Relaxed structures: V2MoO8

A uniaxial stress strained V2MoO8 along [001]. Positive strain is tensile. The atoms and the rest of the lattice relaxed, so that the only stress is the imposed one.

V2MoO8 (Cmm2), relaxed in r2SCAN:
{"group": "Cmm2", "cell": {"a": 3.641, "b": 19.146, "c": 4.145}, "sites": [["Mo", "2a", 0, 0, 0.0208], ["O", "2a", 0, 0, 0.6127], ["O", "2b", 0, 0.5, 0.1205], ["O", "4e", 0, 0.0978, 0.099], ["O", "4e", 0, 0.1862, 0.6153], ["O", "4e", 0, 0.2908, 0.0807], ["V", "4e", 0, 0.1877, 0.9965]]}

V2MoO8 (Cmm2), relaxed in HSE06 (doubtful: it relaxed to a cell whose proportions differ from the given one's by over 8%):
{"group": "Cmm2", "cell": {"a": 3.607, "b": 18.84, "c": 4.6}, "sites": [["Mo", "2a", 0, 0, 0.9856], ["O", "2a", 0, 0, 0.346], ["O", "2b", 0, 0.5, 0.8812], ["O", "4e", 0, 0.0983, 0.8994], ["O", "4e", 0, 0.1809, 0.3594], ["O", "4e", 0, 0.2904, 0.9431], ["V", "4e", 0, 0.1867, 0.0232]]}

V2MoO8 (Cmm2), -2% uniaxial strain along [001], relaxed in r2SCAN:
{"group": "Cmm2", "cell": {"a": 3.651, "b": 19.19, "c": 4.062}, "sites": [["Mo", "2a", 0, 0, 0.976], ["O", "2a", 0, 0, 0.3935], ["O", "2b", 0, 0.5, 0.8808], ["O", "4e", 0, 0.0978, 0.9016], ["O", "4e", 0, 0.1868, 0.389], ["O", "4e", 0, 0.2909, 0.9165], ["V", "4e", 0, 0.1878, 0.9993]]}

V2MoO8 (Cmm2), -2% uniaxial strain along [001], relaxed in PBEsol:
{"group": "Cmm2", "cell": {"a": 3.659, "b": 19.2, "c": 3.99}, "sites": [["Mo", "2a", 0, 0, 0.9701], ["O", "2a", 0, 0, 0.3988], ["O", "2b", 0, 0.5, 0.8822], ["O", "4e", 0, 0.0979, 0.9033], ["O", "4e", 0, 0.1875, 0.3939], ["O", "4e", 0, 0.291, 0.9141], ["V", "4e", 0, 0.1882, 0.9947]]}

V2MoO8 (Cmm2), -2% uniaxial strain along [001], relaxed in HSE06 (doubtful: it relaxed to a cell whose proportions differ from the given one's by over 8%):
{"group": "Cmm2", "cell": {"a": 3.61, "b": 18.878, "c": 4.508}, "sites": [["Mo", "2a", 0, 0, 0.986], ["O", "2a", 0, 0, 0.3541], ["O", "2b", 0, 0.5, 0.8817], ["O", "4e", 0, 0.0982, 0.8996], ["O", "4e", 0, 0.182, 0.3632], ["O", "4e", 0, 0.2904, 0.9381], ["V", "4e", 0, 0.1869, 0.0197]]}

V2MoO8 (Cmm2), -1% uniaxial strain along [001], relaxed in r2SCAN:
{"group": "Cmm2", "cell": {"a": 3.646, "b": 19.168, "c": 4.103}, "sites": [["Mo", "2a", 0, 0, 0.9777], ["O", "2a", 0, 0, 0.3904], ["O", "2b", 0, 0.5, 0.8801], ["O", "4e", 0, 0.0978, 0.9013], ["O", "4e", 0, 0.1865, 0.3868], ["O", "4e", 0, 0.2909, 0.9179], ["V", "4e", 0, 0.1877, 0.0014]]}

V2MoO8 (Cmm2), -1% uniaxial strain along [001], relaxed in PBEsol:
{"group": "Cmm2", "cell": {"a": 3.653, "b": 19.178, "c": 4.03}, "sites": [["Mo", "2a", 0, 0, 0.9723], ["O", "2a", 0, 0, 0.396], ["O", "2b", 0, 0.5, 0.8813], ["O", "4e", 0, 0.0979, 0.9029], ["O", "4e", 0, 0.1873, 0.3916], ["O", "4e", 0, 0.2909, 0.9152], ["V", "4e", 0, 0.1882, 0.9969]]}

V2MoO8 (Cmm2), -1% uniaxial strain along [001], relaxed in HSE06 (doubtful: it relaxed to a cell whose proportions differ from the given one's by over 8%):
{"group": "Cmm2", "cell": {"a": 3.609, "b": 18.859, "c": 4.554}, "sites": [["Mo", "2a", 0, 0, 0.9861], ["O", "2a", 0, 0, 0.3503], ["O", "2b", 0, 0.5, 0.8818], ["O", "4e", 0, 0.0982, 0.8996], ["O", "4e", 0, 0.1815, 0.3612], ["O", "4e", 0, 0.2904, 0.9404], ["V", "4e", 0, 0.1868, 0.0213]]}

V2MoO8 (Cmm2), +1% uniaxial strain along [001], relaxed in r2SCAN:
{"group": "Cmm2", "cell": {"a": 3.637, "b": 19.125, "c": 4.186}, "sites": [["Mo", "2a", 0, 0, 0.9805], ["O", "2a", 0, 0, 0.3841], ["O", "2b", 0, 0.5, 0.8789], ["O", "4e", 0, 0.0979, 0.9007], ["O", "4e", 0, 0.1858, 0.3826], ["O", "4e", 0, 0.2908, 0.9209], ["V", "4e", 0, 0.1876, 0.0055]]}

V2MoO8 (Cmm2), +1% uniaxial strain along [001], relaxed in PBEsol:
{"group": "Cmm2", "cell": {"a": 3.644, "b": 19.136, "c": 4.112}, "sites": [["Mo", "2a", 0, 0, 0.0239], ["O", "2a", 0, 0, 0.61], ["O", "2b", 0, 0.5, 0.1202], ["O", "4e", 0, 0.0979, 0.0977], ["O", "4e", 0, 0.1866, 0.6128], ["O", "4e", 0, 0.2909, 0.0822], ["V", "4e", 0, 0.188, 0.9988]]}

V2MoO8 (Cmm2), +1% uniaxial strain along [001], relaxed in HSE06 (doubtful: it relaxed to a cell whose proportions differ from the given one's by over 8%):
{"group": "Cmm2", "cell": {"a": 3.607, "b": 18.825, "c": 4.646}, "sites": [["Mo", "2a", 0, 0, 0.986], ["O", "2a", 0, 0, 0.3426], ["O", "2b", 0, 0.5, 0.8818], ["O", "4e", 0, 0.0984, 0.8998], ["O", "4e", 0, 0.1806, 0.3572], ["O", "4e", 0, 0.2904, 0.945], ["V", "4e", 0, 0.1867, 0.0244]]}

V2MoO8 (Cmm2), +2% uniaxial strain along [001], relaxed in r2SCAN:
{"group": "Cmm2", "cell": {"a": 3.633, "b": 19.104, "c": 4.228}, "sites": [["Mo", "2a", 0, 0, 0.9816], ["O", "2a", 0, 0, 0.3809], ["O", "2b", 0, 0.5, 0.8784], ["O", "4e", 0, 0.0979, 0.9005], ["O", "4e", 0, 0.1854, 0.3806], ["O", "4e", 0, 0.2908, 0.9225], ["V", "4e", 0, 0.1875, 0.0075]]}

V2MoO8 (Cmm2), +2% uniaxial strain along [001], relaxed in PBEsol:
{"group": "Cmm2", "cell": {"a": 3.639, "b": 19.115, "c": 4.152}, "sites": [["Mo", "2a", 0, 0, 0.9777], ["O", "2a", 0, 0, 0.3869], ["O", "2b", 0, 0.5, 0.8792], ["O", "4e", 0, 0.0979, 0.902], ["O", "4e", 0, 0.1863, 0.3851], ["O", "4e", 0, 0.2908, 0.9193], ["V", "4e", 0, 0.188, 0.0032]]}

V2MoO8 (Cmm2), +2% uniaxial strain along [001], relaxed in HSE06 (doubtful: it relaxed to a cell whose proportions differ from the given one's by over 8%):
{"group": "Cmm2", "cell": {"a": 3.606, "b": 18.809, "c": 4.692}, "sites": [["Mo", "2a", 0, 0, 0.986], ["O", "2a", 0, 0, 0.339], ["O", "2b", 0, 0.5, 0.882], ["O", "4e", 0, 0.0985, 0.9], ["O", "4e", 0, 0.1801, 0.3551], ["O", "4e", 0, 0.2903, 0.9471], ["V", "4e", 0, 0.1866, 0.0258]]}

V2MoO8 (Cmm2), +2% uniaxial strain along [001], other dimensions held, relaxed in r2SCAN:
{"group": "Cmm2", "cell": {"a": 3.641, "b": 19.146, "c": 4.228}, "sites": [["Mo", "2a", 0, 0, 0.9814], ["O", "2a", 0, 0, 0.3807], ["O", "2b", 0, 0.5, 0.8799], ["O", "4e", 0, 0.0979, 0.9012], ["O", "4e", 0, 0.1855, 0.3799], ["O", "4e", 0, 0.2907, 0.9225], ["V", "4e", 0, 0.1875, 0.0068]]}

V2MoO8 (Cmm2), +2% uniaxial strain along [001], other dimensions held, relaxed in PBEsol:
{"group": "Cmm2", "cell": {"a": 3.648, "b": 19.157, "c": 4.152}, "sites": [["Mo", "2a", 0, 0, 0.9774], ["O", "2a", 0, 0, 0.3867], ["O", "2b", 0, 0.5, 0.881], ["O", "4e", 0, 0.0979, 0.9027], ["O", "4e", 0, 0.1864, 0.3844], ["O", "4e", 0, 0.2907, 0.9193], ["V", "4e", 0, 0.188, 0.0025]]}

V2MoO8 (Cmm2), +2% uniaxial strain along [001], other dimensions held, relaxed in HSE06 (doubtful: it relaxed to a cell whose proportions differ from the given one's by over 8%):
{"group": "Cmm2", "cell": {"a": 3.608, "b": 18.84, "c": 4.692}, "sites": [["Mo", "2a", 0, 0, 0.9858], ["O", "2a", 0, 0, 0.3388], ["O", "2b", 0, 0.5, 0.882], ["O", "4e", 0, 0.0984, 0.9008], ["O", "4e", 0, 0.1802, 0.3548], ["O", "4e", 0, 0.2903, 0.947], ["V", "4e", 0, 0.1866, 0.0255]]}
